Relaxed structures: Hf2Ge

Biaxial strain was applied to Hf2Ge in the (001) plane. Positive strain is tensile. The atoms and the rest of the lattice relaxed, so that the only stress is the imposed one.

Hf2Ge (I4/mcm), -0.75% biaxial strain in the (001) plane, relaxed in PBEsol:
{"group": "I4/mcm", "cell": {"a": 6.496, "c": 5.284}, "sites": [["Ge", "4a", 0, 0, 0.25], ["Hf", "8h", 0.1557, 0.3443, 0]]}

Hf2Ge (I4/mcm), -0.75% biaxial strain in the (001) plane, relaxed in r2SCAN:
{"group": "I4/mcm", "cell": {"a": 6.547, "c": 5.316}, "sites": [["Ge", "4a", 0, 0, 0.25], ["Hf", "8h", 0.1556, 0.3444, 0]]}

Hf2Ge (I4/mcm), +0.75% biaxial strain in the (001) plane, relaxed in PBEsol:
{"group": "I4/mcm", "cell": {"a": 6.594, "c": 5.239}, "sites": [["Ge", "4a", 0, 0, 0.25], ["Hf", "8h", 0.1554, 0.3446, 0]]}

Hf2Ge (I4/mcm), +0.75% biaxial strain in the (001) plane, relaxed in r2SCAN:
{"group": "I4/mcm", "cell": {"a": 6.646, "c": 5.27}, "sites": [["Ge", "4a", 0, 0, 0.25], ["Hf", "8h", 0.1552, 0.3448, 0]]}

Hf2Ge (I4/mcm), +1.5% biaxial strain in the (001) plane, relaxed in PBEsol:
{"group": "I4/mcm", "cell": {"a": 6.643, "c": 5.213}, "sites": [["Ge", "4a", 0, 0, 0.25], ["Hf", "8h", 0.1552, 0.3448, 0]]}

Hf2Ge (I4/mcm), +1.5% biaxial strain in the (001) plane, relaxed in r2SCAN:
{"group": "I4/mcm", "cell": {"a": 6.696, "c": 5.244}, "sites": [["Ge", "4a", 0, 0, 0.25], ["Hf", "8h", 0.155, 0.345, 0]]}

Hf2Ge (I4/mcm), +1.5% biaxial strain in the (001) plane, other dimensions held, relaxed in PBEsol:
{"group": "I4/mcm", "cell": {"a": 6.643, "c": 5.262}, "sites": [["Ge", "4a", 0, 0, 0.25], ["Hf", "8h", 0.1554, 0.3446, 0]]}

Hf2Ge (I4/mcm), +1.5% biaxial strain in the (001) plane, other dimensions held, relaxed in r2SCAN:
{"group": "I4/mcm", "cell": {"a": 6.696, "c": 5.293}, "sites": [["Ge", "4a", 0, 0, 0.25], ["Hf", "8h", 0.1552, 0.3448, 0]]}
